Relaxed structures: Ga2AlNP2

Films of Ga2AlNP2 with (010) faces were cut to different thicknesses. Each has the bulk's composition, and bare surfaces. Indices refer to the conventional cell of the ordered crystal (Cm). The in-plane lattice was held at the bulk's, and all atoms relaxed.

The (010) surface of Ga2AlNP2 (Cm), 3.7 Å film, relaxed in PBE (VASP):
12
Lattice="11.0229 0 0 -0.0251 5.1277 0 0 0 14.8354" pbc="T T F"
P 7.154 3.651 6.039
P 0.163 3.637 6.052
Ga 9.17 2.684 6.768
N 3.634 3.587 7.212
Al 1.976 2.844 7.335
Ga 5.366 2.827 7.324
Al 7.5 0.28 7.501
Ga 10.89 0.263 7.512
N 9.158 1.023 7.623
Ga 3.671 0.12 8.068
P 1.655 1.087 8.796
P 5.687 1.073 8.784

The (010) surface of Ga2AlNP2 (Cm), 5.5 Å film, relaxed in PBE (VASP):
18
Lattice="11.0229 0 0 -0.0251 5.1277 0 0 0 16.6709" pbc="T T F"
P 10.959 3.845 6.195
P 7.385 3.87 6.208
N 3.63 3.688 6.695
Al 2.002 2.902 6.769
Ga 5.336 2.912 6.766
Ga 9.168 2.478 6.855
P 1.798 1.141 8.335
P 5.545 1.13 8.335
N 9.152 1.11 8.335
Ga 3.647 4.829 8.335
Ga 10.779 5.018 8.335
Al 7.578 5.07 8.335
Ga 9.168 2.478 9.816
Al 2.002 2.902 9.902
Ga 5.336 2.912 9.905
N 3.63 3.688 9.976
P 10.959 3.845 10.476
P 7.385 3.87 10.463

The (010) surface of Ga2AlNP2 (Cm), 7.3 Å film, relaxed in PBE (VASP):
24
Lattice="11.0229 0 0 -0.0251 5.1277 0 0 0 18.5063" pbc="T T F"
P 10.987 3.851 6.143
P 7.349 3.865 6.161
N 3.632 3.693 6.849
Ga 9.169 2.575 6.923
Al 1.994 2.931 6.876
Ga 5.341 2.923 6.886
Al 7.592 0.037 8.17
Ga 10.817 0.009 8.165
N 9.151 1.156 8.284
P 1.835 1.185 8.391
P 5.511 1.156 8.394
Ga 3.643 4.82 8.416
Ga 9.167 2.257 10.09
P -0.013 3.72 10.112
P 7.334 3.749 10.115
N 3.627 3.719 10.223
Al 2.068 2.601 10.336
Ga 5.293 2.573 10.341
Ga 3.67 0.012 11.583
Al 7.518 0.367 11.631
Ga 10.865 0.359 11.62
N 9.156 1.129 11.657
P 1.85 1.302 12.345
P 5.488 1.287 12.363
